Relaxed structures: Zr2Br5Cl

In Zr2Br5Cl, every Zr atom was replaced by Ti or Hf. Each began in the structure of Zr2Br5Cl, and the atoms and the lattice relaxed within its symmetry.

Zr2Br5Cl (Amm2), relaxed in rVV10 (our DFT code):
{"group": "Amm2", "cell": {"a": 6.249, "b": 11.656, "c": 6.606}, "sites": [["Br", "2a", 0, 0, 0.3329], ["Br", "4d", 0, 0.1634, 0.8266], ["Br", "4e", 0.5, 0.1679, 0.1667], ["Cl", "2b", 0.5, 0, 0.6852], ["Zr", "4c", 0.2566, 0, 0.9992]]}

Zr2Br5Cl (Amm2), relaxed in vdW-DF3-opt2 (Quantum ESPRESSO):
{"group": "Amm2", "cell": {"a": 6.144, "b": 11.615, "c": 6.584}, "sites": [["Br", "2a", 0, 0, 0.3326], ["Br", "4d", 0, 0.1638, 0.8273], ["Br", "4e", 0.5, 0.1661, 0.1656], ["Cl", "2b", 0.5, 0, 0.6874], ["Zr", "4c", 0.252, 0, 0.9987]]}

Zr2Br5Cl (Amm2), relaxed in HSE06+D3(BJ) (our DFT code):
{"group": "Amm2", "cell": {"a": 6.197, "b": 11.478, "c": 6.504}, "sites": [["Br", "2a", 0, 0, 0.3273], ["Br", "4d", 0, 0.1611, 0.8298], ["Br", "4e", 0.5, 0.1671, 0.1677], ["Cl", "2b", 0.5, 0, 0.6837], ["Zr", "4c", 0.2642, 0, 0.9985]]}

Ti2Br5Cl (Amm2), relaxed in rVV10 (our DFT code):
{"group": "Amm2", "cell": {"a": 5.956, "b": 11.418, "c": 6.46}, "sites": [["Br", "2a", 0, 0, 0.3191], ["Br", "4d", 0, 0.1563, 0.8324], ["Br", "4e", 0.5, 0.1635, 0.1636], ["Cl", "2b", 0.5, 0, 0.6938], ["Ti", "4c", 0.2663, 0, 0.9991]]}

Ti2Br5Cl (Amm2), relaxed in HSE06+D3(BJ) (our DFT code):
{"group": "Amm2", "cell": {"a": 5.863, "b": 11.252, "c": 6.364}, "sites": [["Br", "2a", 0, 0, 0.3145], ["Br", "4d", 0, 0.1546, 0.8354], ["Br", "4e", 0.5, 0.1627, 0.1644], ["Cl", "2b", 0.5, 0, 0.6922], ["Ti", "4c", 0.2731, 0, 0.9984]]}

Hf2Br5Cl (Amm2), relaxed in rVV10 (our DFT code):
{"group": "Amm2", "cell": {"a": 6.127, "b": 11.649, "c": 6.601}, "sites": [["Br", "2a", 0, 0, 0.334], ["Br", "4d", 0, 0.1644, 0.8261], ["Br", "4e", 0.5, 0.1663, 0.1662], ["Cl", "2b", 0.5, 0, 0.6874], ["Hf", "4c", 0.2507, 0, 0.9986]]}

Hf2Br5Cl (Amm2), relaxed in vdW-DF3-opt2 (Quantum ESPRESSO):
{"group": "Amm2", "cell": {"a": 6.053, "b": 11.616, "c": 6.586}, "sites": [["Br", "2a", 0, 0, 0.3311], ["Br", "4d", 0, 0.1629, 0.8278], ["Br", "4e", 0.5, 0.1649, 0.1646], ["Cl", "2b", 0.5, 0, 0.69], ["Hf", "4c", 0.2509, 0, 0.9987]]}

Hf2Br5Cl (Amm2), relaxed in HSE06+D3(BJ) (our DFT code):
{"group": "Amm2", "cell": {"a": 6.126, "b": 11.48, "c": 6.527}, "sites": [["Br", "2a", 0, 0, 0.3327], ["Br", "4d", 0, 0.1643, 0.826], ["Br", "4e", 0.5, 0.162, 0.1636], ["Cl", "2b", 0.5, 0, 0.6954], ["Hf", "4c", 0.2395, 0, 0.9979]]}

Ti2Br5Cl (Amm2), held on the lattice of Zr2Br5Cl, spin-polarized, relaxed in r2SCAN+D3(BJ) (our DFT code):
{"group": "Amm2", "cell": {"a": 6.236, "b": 11.736, "c": 6.662}, "sites": [["Br", "2a", 0, 0, 0.3023], ["Br", "4d", 0, 0.149, 0.8372], ["Br", "4e", 0.5, 0.1499, 0.1576], ["Cl", "2b", 0.5, 0, 0.717], ["Ti", "4c", 0.2512, 0, 0.997]]}

Ti2Br5Cl (Amm2), held on the lattice of Zr2Br5Cl, spin-polarized, relaxed in rVV10 (our DFT code) (doubtful):
{"group": "Amm2", "cell": {"a": 6.247, "b": 11.657, "c": 6.606}, "sites": [["Br", "2a", 0, 0, 0.31], ["Br", "4d", 0, 0.1523, 0.8351], ["Br", "4e", 0.5, 0.1551, 0.1586], ["Cl", "2b", 0.5, 0, 0.7097], ["Ti", "4c", 0.2535, 0, 0.998]]}

Ti2Br5Cl (Amm2), held on the lattice of Zr2Br5Cl, spin-polarized, relaxed in HSE06+D3(BJ) (our DFT code):
{"group": "Amm2", "cell": {"a": 6.187, "b": 11.481, "c": 6.523}, "sites": [["Br", "2a", 0, 0, 0.3076], ["Br", "4d", 0, 0.1525, 0.8344], ["Br", "4e", 0.5, 0.1533, 0.1608], ["Cl", "2b", 0.5, 0, 0.7116], ["Ti", "4c", 0.2514, 0, 0.9968]]}
